Relaxed structures: Mn3C

In Mn3C at 6 GPa, every Mn atom was replaced by Fe, Mo or Ru. Each began in the structure of Mn3C, and the atoms and the lattice relaxed at 6 GPa within its symmetry.

Fe3C (Cmcm), at 6 GPa, spin-polarized, relaxed in PBE:
{"group": "Cmcm", "cell": {"a": 2.657, "b": 8.233, "c": 6.691}, "sites": [["C", "4c", 0, 0.2625, 0.25], ["Fe", "4c", 0, 0.4167, 0.75], ["Fe", "8f", 0, 0.1377, 0.569]]}
